Relaxed structures: In4AlP2Sb3

One point defect at a time was put into In4AlP2Sb3: P vacancy (next to 4 In); Sb vacancy (site 3 of 3); H interstitial. The perfect cell has 30 atoms. Its lattice was held, and the atoms relaxed.

In4AlP2Sb3 (P1), relaxed in r2SCAN:
30
Lattice="-1.6921 4.3703 5.9654 1.6921 8.7405 -5.9654 -9.7497 -2.1851 -5.9712" pbc="T T T"
In -6.931 4.37 -8.508
Al -2.592 8.741 -7
Sb -7.2 2.186 -6.805
Sb -7.2 6.556 -6.805
P -2.837 6.557 -5.818
In 1.614 8.739 -5.822
In -5.203 2.185 -4.8
In -5.203 6.555 -4.8
P 1.168 6.555 -4.487
In -1.295 6.554 -3.729
Sb -5.856 0.001 -3.183
Sb -5.856 4.371 -3.183
Sb -5.856 8.741 -3.183
In -8.624 0 -2.542
In -8.624 4.37 -2.542
Sb -1.828 4.37 -2.067
Sb -1.828 8.74 -2.067
Al -4.284 4.371 -1.035
Al -4.284 8.741 -1.035
Sb -8.892 2.186 -0.84
P -4.529 2.187 0.147
In -0.078 4.369 0.143
P -4.529 6.557 0.147
In -0.078 8.739 0.143
In -6.896 2.185 1.165
P -0.524 2.184 1.478
P -0.524 6.555 1.478
In -2.987 2.184 2.236
In -2.987 6.554 2.236
Sb -3.52 4.37 3.899

In4AlP2Sb3 (P1), relaxed in PBEsol:
30
Lattice="-1.6824 4.3516 5.9316 1.6824 8.7031 -5.9316 -9.7011 -2.1758 -5.9393" pbc="T T T"
In -6.905 4.352 -8.471
Al -2.585 8.705 -6.95
Sb -7.158 2.177 -6.761
Sb -7.158 6.528 -6.761
P -2.817 6.53 -5.786
In 1.604 8.701 -5.79
In -5.165 2.176 -4.775
In -5.165 6.527 -4.775
P 1.158 6.526 -4.469
In -1.288 6.526 -3.709
Sb -5.836 0.001 -3.164
Sb -5.836 4.352 -3.164
Sb -5.836 8.704 -3.164
In -8.587 0 -2.54
In -8.587 4.352 -2.54
Sb -1.821 4.351 -2.058
Sb -1.821 8.702 -2.058
Al -4.267 4.353 -1.019
Al -4.267 8.705 -1.019
Sb -8.84 2.177 -0.83
P -4.5 2.178 0.146
In -0.079 4.35 0.142
P -4.5 6.53 0.146
In -0.079 8.701 0.142
In -6.848 2.176 1.157
P -0.524 2.175 1.463
P -0.524 6.526 1.463
In -2.971 2.174 2.223
In -2.971 6.526 2.223
Sb -3.503 4.351 3.874

A neutral P vacancy (next to 4 In) in In4AlP2Sb3 (P1), 30-atom cell, relaxed in r2SCAN:
29
Lattice="-1.6921 4.3703 5.9654 1.6921 8.7405 -5.9654 -9.7497 -2.1851 -5.9712" pbc="T T T"
In -7.808 6.557 -11.521
In -7.008 4.181 -8.335
Al -2.495 8.751 -6.986
Sb -7.181 6.553 -6.838
Sb -7.49 2.01 -6.583
P -2.806 6.582 -5.799
In -5.268 2.198 -4.812
In -5.194 6.562 -4.822
P 1.216 6.502 -4.418
In -1.248 6.68 -3.702
Sb -5.762 -0.073 -3.225
Sb -5.973 4.398 -3.18
Sb -5.91 8.713 -3.151
In -8.653 -0.426 -3.14
In -8.744 4.316 -2.483
Sb -1.721 9.013 -2.215
Sb -1.883 4.506 -2.021
Sb -8.813 1.829 -1.141
Al -4.353 4.435 -1.054
Al -4.21 8.816 -1.082
P -4.491 2.226 0.124
In -0.081 8.757 0.091
P -4.56 6.628 0.16
In -0.491 4.232 0.47
In -6.904 2.094 1.036
P -0.611 6.628 1.504
In -2.664 2.576 2.052
In -3.057 6.664 2.317
Sb -3.327 4.496 4.132

A neutral P vacancy (next to 4 In) in In4AlP2Sb3 (P1), 30-atom cell, relaxed in PBEsol:
29
Lattice="-1.6824 4.3516 5.9316 1.6824 8.7031 -5.9316 -9.7011 -2.1758 -5.9393" pbc="T T T"
In -7.771 6.497 -11.504
In -6.987 4.187 -8.273
Al -2.5 8.708 -6.943
Sb -7.134 6.587 -6.827
Sb -7.442 2.01 -6.532
P -2.788 6.55 -5.756
In -5.227 2.195 -4.772
In -5.17 6.541 -4.798
P 1.208 6.47 -4.394
In -1.241 6.648 -3.671
In -8.676 -0.398 -3.218
Sb -5.778 -0.063 -3.2
Sb -5.955 4.388 -3.16
Sb -5.895 8.678 -3.127
In -8.711 4.295 -2.451
Sb -1.707 8.98 -2.202
Sb -1.856 4.478 -1.987
Sb -8.741 1.791 -1.152
Al -4.188 8.776 -1.07
Al -4.331 4.415 -1.039
P -4.463 2.212 0.129
In -0.064 8.713 0.092
P -4.528 6.602 0.165
In -0.464 4.194 0.496
In -6.866 2.092 1.045
P -0.6 6.592 1.497
In -2.624 2.547 2.028
In -3.034 6.633 2.305
Sb -3.318 4.458 4.092

A neutral Sb vacancy (site 3 of 3) in In4AlP2Sb3 (P1), 30-atom cell, relaxed in r2SCAN:
29
Lattice="-1.6921 4.3703 5.9654 1.6921 8.7405 -5.9654 -9.7497 -2.1851 -5.9712" pbc="T T T"
In -8.074 6.487 -11.865
In -6.817 4.464 -8.443
Al -2.56 8.681 -7.062
Sb -7.219 2.206 -6.803
Sb -7.586 6.6 -6.727
P -2.867 6.632 -5.73
In -5.343 6.621 -4.851
In -5.213 2.193 -4.82
P 1.194 6.612 -4.418
In -1.243 10.393 -3.781
In -1.265 7.209 -3.665
Sb -5.836 -0.064 -3.246
Sb -5.828 4.394 -3.171
Sb -5.596 8.783 -2.997
In -8.612 -0.112 -2.61
In -8.6 4.404 -2.587
Sb -1.781 4.612 -2.184
Al -4.186 4.395 -1.032
Sb -8.828 2.133 -0.924
Al -3.908 8.774 -0.738
In -0.888 8.792 0.041
P -4.45 2.126 0.07
In -0.153 4.393 0.117
P -4.485 6.534 0.228
In -6.822 2.117 1.087
P -0.489 2.123 1.386
P -0.567 6.558 1.485
In -2.99 6.474 2.362
Sb -3.48 4.057 3.831

A neutral Sb vacancy (site 3 of 3) in In4AlP2Sb3 (P1), 30-atom cell, relaxed in PBEsol:
29
Lattice="-1.6824 4.3516 5.9316 1.6824 8.7031 -5.9316 -9.7011 -2.1758 -5.9393" pbc="T T T"
In -6.786 4.453 -8.392
Al -2.551 8.645 -7.014
Sb -7.183 2.197 -6.762
Sb -7.564 6.577 -6.674
In 1.663 8.633 -5.861
P -2.848 6.601 -5.691
In -5.178 2.185 -4.795
In -5.313 6.599 -4.82
P 1.182 6.582 -4.391
In -1.246 10.33 -3.739
In -1.264 7.188 -3.632
Sb -5.812 -0.066 -3.232
Sb -5.803 4.375 -3.152
Sb -5.569 8.751 -2.969
In -8.574 -0.119 -2.6
In -8.562 4.39 -2.582
Sb -1.77 4.594 -2.193
Al -4.162 4.373 -1.02
Sb -8.782 2.124 -0.926
Al -3.852 8.741 -0.74
In -0.884 8.762 0.028
P -4.421 2.117 0.079
In -0.161 4.366 0.111
P -4.456 6.509 0.216
In -6.786 2.103 1.075
P -0.498 2.108 1.379
P -0.561 6.534 1.458
In -2.97 6.443 2.339
Sb -3.461 4.034 3.804

A neutral H interstitial in In4AlP2Sb3 (P1), 30-atom cell, relaxed in r2SCAN:
31
Lattice="-1.6921 4.3703 5.9654 1.6921 8.7405 -5.9654 -9.7497 -2.1851 -5.9712" pbc="T T T"
In -8.067 6.552 -11.802
In -6.826 4.372 -8.592
Al -2.503 8.804 -7.012
Sb -7.114 2.194 -6.845
Sb -7.172 6.532 -6.849
H -4.44 4.367 -6.093
In -9.754 2.166 -5.883
P -2.725 6.698 -5.848
In -5.071 2.232 -4.887
In -5.101 6.485 -4.916
P 1.211 6.558 -4.508
In -1.248 6.658 -3.732
Sb -5.788 8.71 -3.312
Sb -5.769 0.038 -3.214
Sb -5.757 4.361 -3.175
In -8.525 -0.008 -2.57
In -8.521 4.377 -2.591
Sb -1.731 4.355 -2.149
Sb -2.005 8.745 -1.997
Al -4.164 4.31 -1.036
Sb -8.825 2.196 -0.871
Al -4.665 8.75 -0.886
P -4.394 6.423 0.112
In -0.083 8.758 0.058
P -4.437 2.188 0.154
In -6.823 2.21 1.125
P -0.404 6.55 1.419
P -0.458 2.181 1.472
In -2.856 6.517 2.164
In -2.919 2.118 2.269
Sb -3.427 4.378 3.879

A neutral H interstitial in In4AlP2Sb3 (P1), 30-atom cell, relaxed in PBEsol:
31
Lattice="-1.6824 4.3516 5.9316 1.6824 8.7031 -5.9316 -9.7011 -2.1758 -5.9393" pbc="T T T"
In -8.026 6.523 -11.739
In -6.792 4.352 -8.554
Al -2.493 8.77 -6.971
Sb -7.073 2.19 -6.803
Sb -7.133 6.501 -6.812
H -4.472 4.353 -6.053
In -9.705 2.155 -5.85
P -2.699 6.657 -5.821
In -5.037 2.231 -4.859
In -5.065 6.441 -4.897
P 1.203 6.526 -4.491
In -1.238 6.631 -3.708
Sb -5.756 8.66 -3.302
Sb -5.743 0.046 -3.202
Sb -5.735 4.343 -3.152
In -8.484 -0.007 -2.558
In -8.487 4.36 -2.575
Sb -1.72 4.34 -2.139
Sb -2.016 8.703 -1.988
Al -4.142 4.293 -1.023
Sb -8.772 2.186 -0.86
Al -4.649 8.714 -0.876
In -0.086 8.719 0.047
P -4.363 6.414 0.108
P -4.408 2.18 0.162
In -6.779 2.201 1.127
P -0.399 6.525 1.404
P -0.455 2.17 1.46
In -2.834 6.493 2.154
In -2.898 2.101 2.264
Sb -3.407 4.359 3.85
